Relaxed structures: Ru4GeSi3

In Ru4GeSi3, every Ge atom was replaced by C, Sn or Pb. Each began in the structure of Ru4GeSi3, and the atoms and the lattice relaxed within its symmetry.

Ru4GeSi3 (R3), relaxed in RPBE (GPAW):
{"group": "R3", "cell": {"a": 6.763, "c": 8.388}, "sites": [["Ge", "3a", 0, 0, 0.6611], ["Ru", "3a", 0, 0, 0.3685], ["Ru", "9b", 0.0839, 0.6696, 0.5446], ["Si", "9b", 0.0514, 0.2729, 0.1122]]}

Ru4GeSi3 (R3), relaxed in r2SCAN+rVV10 (VASP):
{"group": "R3", "cell": {"a": 6.671, "c": 8.274}, "sites": [["Ge", "3a", 0, 0, 0.6609], ["Ru", "3a", 0, 0, 0.3681], ["Ru", "9b", 0.0843, 0.6704, 0.5447], ["Si", "9b", 0.0509, 0.2724, 0.1123]]}

Ru4CSi3 (R3), relaxed in r2SCAN (VASP):
{"group": "R3", "cell": {"a": 6.744, "c": 7.652}, "sites": [["C", "3a", 0, 0, 0.316], ["Ru", "3a", 0, 0, 0.6132], ["Ru", "9b", 0.1012, 0.6717, 0.8068], ["Si", "9b", 0.1159, 0.391, 0.5501]]}

Ru4CSi3 (R3), relaxed in RPBE (GPAW):
{"group": "R3", "cell": {"a": 6.827, "c": 7.706}, "sites": [["C", "3a", 0, 0, 0.3165], ["Ru", "3a", 0, 0, 0.6118], ["Ru", "9b", 0.1021, 0.6714, 0.8079], ["Si", "9b", 0.116, 0.3908, 0.5493]]}

Ru4CSi3 (R3), relaxed in r2SCAN+rVV10 (VASP):
{"group": "R3", "cell": {"a": 6.73, "c": 7.635}, "sites": [["C", "3a", 0, 0, 0.3167], ["Ru", "3a", 0, 0, 0.614], ["Ru", "9b", 0.1006, 0.6707, 0.8065], ["Si", "9b", 0.1156, 0.3912, 0.5499]]}

Ru4SnSi3 (R3), relaxed in r2SCAN (VASP):
{"group": "R3", "cell": {"a": 6.748, "c": 8.632}, "sites": [["Ru", "3a", 0, 0, 0.3625], ["Ru", "9b", 0.0035, 0.7488, 0.8818], ["Si", "9b", 0.0542, 0.2704, 0.1117], ["Sn", "3a", 0, 0, 0.6571]]}

Ru4SnSi3 (R3), relaxed in RPBE (GPAW):
{"group": "R3", "cell": {"a": 6.824, "c": 8.73}, "sites": [["Ru", "3a", 0, 0, 0.3623], ["Ru", "9b", 0.0033, 0.7489, 0.8819], ["Si", "9b", 0.054, 0.2707, 0.1116], ["Sn", "3a", 0, 0, 0.6571]]}

Ru4SnSi3 (R3), relaxed in r2SCAN+rVV10 (VASP):
{"group": "R3", "cell": {"a": 6.734, "c": 8.609}, "sites": [["Ru", "3a", 0, 0, 0.3617], ["Ru", "9b", 0.0023, 0.7484, 0.8821], ["Si", "9b", 0.0536, 0.2702, 0.1118], ["Sn", "3a", 0, 0, 0.6568]]}

Ru4PbSi3 (R3), relaxed in r2SCAN (VASP):
{"group": "R3", "cell": {"a": 6.789, "c": 8.808}, "sites": [["Pb", "3a", 0, 0, 0.6561], ["Ru", "3a", 0, 0, 0.3622], ["Ru", "9b", 0.0108, 0.7529, 0.8826], ["Si", "9b", 0.0569, 0.2669, 0.1113]]}

Ru4PbSi3 (R3), relaxed in RPBE (GPAW):
{"group": "R3", "cell": {"a": 6.865, "c": 8.91}, "sites": [["Pb", "3a", 0, 0, 0.6561], ["Ru", "3a", 0, 0, 0.362], ["Ru", "9b", 0.0107, 0.7532, 0.8827], ["Si", "9b", 0.0566, 0.2675, 0.1113]]}

Ru4PbSi3 (R3), relaxed in r2SCAN+rVV10 (VASP):
{"group": "R3", "cell": {"a": 6.774, "c": 8.78}, "sites": [["Pb", "3a", 0, 0, 0.6559], ["Ru", "3a", 0, 0, 0.3613], ["Ru", "9b", 0.0093, 0.7524, 0.8828], ["Si", "9b", 0.0563, 0.2667, 0.1115]]}

Ru4SnSi3 (R3), held on the lattice of Ru4GeSi3, relaxed in r2SCAN (VASP):
{"group": "R3", "cell": {"a": 6.685, "c": 8.293}, "sites": [["Ru", "3a", 0, 0, 0.3542], ["Ru", "9b", 0.0832, 0.6705, 0.5502], ["Si", "9b", 0.0504, 0.2695, 0.1133], ["Sn", "3a", 0, 0, 0.6552]]}

Ru4SnSi3 (R3), held on the lattice of Ru4GeSi3, relaxed in PBEsol (ABINIT):
{"group": "R3", "cell": {"a": 6.658, "c": 8.255}, "sites": [["Ru", "3a", 0, 0, 0.3528], ["Ru", "9b", 0.0843, 0.6721, 0.5507], ["Si", "9b", 0.0495, 0.2697, 0.1134], ["Sn", "3a", 0, 0, 0.6548]]}

Ru4SnSi3 (R3), held on the lattice of Ru4GeSi3, relaxed in RPBE (GPAW):
{"group": "R3", "cell": {"a": 6.764, "c": 8.388}, "sites": [["Ru", "3a", 0, 0, 0.3542], ["Ru", "9b", 0.0832, 0.6706, 0.5503], ["Si", "9b", 0.0504, 0.27, 0.1132], ["Sn", "3a", 0, 0, 0.6554]]}

Ru4SnSi3 (R3), held on the lattice of Ru4GeSi3, relaxed in r2SCAN+rVV10 (VASP):
{"group": "R3", "cell": {"a": 6.671, "c": 8.274}, "sites": [["Ru", "3a", 0, 0, 0.3538], ["Ru", "9b", 0.0837, 0.6714, 0.5504], ["Si", "9b", 0.05, 0.2695, 0.1134], ["Sn", "3a", 0, 0, 0.655]]}
